Relaxed structures: SnGe2C4Si

The Ge and Sn atoms of SnGe2C4Si were arranged in different patterns on the sites that they share. All patterns used one cell of 16 atoms with 6 of these sites, and the atoms and the lattice relaxed.

SnGe2C4Si (I-42m), relaxed in HSE06 (VASP):
{"group": "I-42m", "cell": {"a": 4.629, "c": 9.185}, "sites": [["C", "8i", 0.226, 0.226, 0.3725], ["Ge", "4d", 0, 0.5, 0.25], ["Si", "2b", 0, 0, 0.5], ["Sn", "2a", 0, 0, 0]]}

SnGe2C4Si (I-42m), relaxed in PBEsol (GPAW):
{"group": "I-42m", "cell": {"a": 4.644, "c": 9.219}, "sites": [["C", "8i", 0.2262, 0.2262, 0.3729], ["Ge", "4d", 0, 0.5, 0.25], ["Si", "2b", 0, 0, 0.5], ["Sn", "2a", 0, 0, 0]]}

SnGe2C4Si (I-42m), relaxed in r2SCAN (VASP):
{"group": "I-42m", "cell": {"a": 4.645, "c": 9.208}, "sites": [["C", "8i", 0.2254, 0.2254, 0.3727], ["Ge", "4d", 0, 0.5, 0.25], ["Si", "2b", 0, 0, 0.5], ["Sn", "2a", 0, 0, 0]]}

SnGe2C4Si (Ama2), relaxed in HSE06 (VASP):
{"group": "Ama2", "cell": {"a": 6.532, "b": 6.542, "c": 9.269}, "sites": [["C", "4b", 0.25, 0.0092, 0.1282], ["C", "4b", 0.25, 0.4913, 0.1411], ["C", "8c", 0.009, 0.2614, 0.3657], ["Ge", "4a", 0, 0, 0.9985], ["Ge", "4b", 0.25, 0.2475, 0.7502], ["Si", "4b", 0.25, 0.2533, 0.2503], ["Sn", "4a", 0, 0, 0.5002]]}

SnGe2C4Si (Ama2), relaxed in PBEsol (GPAW):
{"group": "Ama2", "cell": {"a": 6.555, "b": 6.564, "c": 9.293}, "sites": [["C", "4b", 0.25, 0.0095, 0.1284], ["C", "4b", 0.25, 0.4909, 0.1409], ["C", "8c", 0.0094, 0.2609, 0.3657], ["Ge", "4a", 0, 0, 0.9987], ["Ge", "4b", 0.25, 0.2479, 0.7501], ["Si", "4b", 0.25, 0.2528, 0.2503], ["Sn", "4a", 0, 0, 0.5002]]}

SnGe2C4Si (Ama2), relaxed in r2SCAN (VASP):
{"group": "Ama2", "cell": {"a": 6.553, "b": 6.562, "c": 9.3}, "sites": [["C", "4b", 0.25, 0.0099, 0.1284], ["C", "4b", 0.25, 0.491, 0.1414], ["C", "8c", 0.0095, 0.2615, 0.3655], ["Ge", "4a", 0, 0, 0.9985], ["Ge", "4b", 0.25, 0.2474, 0.7502], ["Si", "4b", 0.25, 0.2537, 0.2503], ["Sn", "4a", 0, 0, 0.5002]]}

SnGe2C4Si (Aem2), relaxed in HSE06 (VASP):
{"group": "Aem2", "cell": {"a": 6.539, "b": 6.52, "c": 9.252}, "sites": [["C", "4c", 0.0092, 0.25, 0.3766], ["C", "4c", 0.4912, 0.25, 0.3534], ["C", "8d", 0.2339, 0.009, 0.1343], ["Ge", "4a", 0, 0, 0.0018], ["Ge", "4c", 0.2417, 0.25, 0.75], ["Si", "4c", 0.2425, 0.25, 0.25], ["Sn", "4b", 0.5, 0, 0.4996]]}

SnGe2C4Si (Aem2), relaxed in PBEsol (GPAW):
{"group": "Aem2", "cell": {"a": 6.561, "b": 6.543, "c": 9.279}, "sites": [["C", "4c", 0.0096, 0.25, 0.3762], ["C", "4c", 0.4909, 0.25, 0.3538], ["C", "8d", 0.2346, 0.0094, 0.1343], ["Ge", "4a", 0, 0, 0.0015], ["Ge", "4c", 0.2418, 0.25, 0.7501], ["Si", "4c", 0.2427, 0.25, 0.25], ["Sn", "4b", 0.5, 0, 0.4997]]}

SnGe2C4Si (Aem2), relaxed in r2SCAN (VASP):
{"group": "Aem2", "cell": {"a": 6.559, "b": 6.54, "c": 9.282}, "sites": [["C", "4c", 0.0096, 0.25, 0.3764], ["C", "4c", 0.4906, 0.25, 0.353], ["C", "8d", 0.2337, 0.0095, 0.1346], ["Ge", "4a", 0, 0, 0.0019], ["Ge", "4c", 0.2417, 0.25, 0.75], ["Si", "4c", 0.2424, 0.25, 0.25], ["Sn", "4b", 0.5, 0, 0.4995]]}
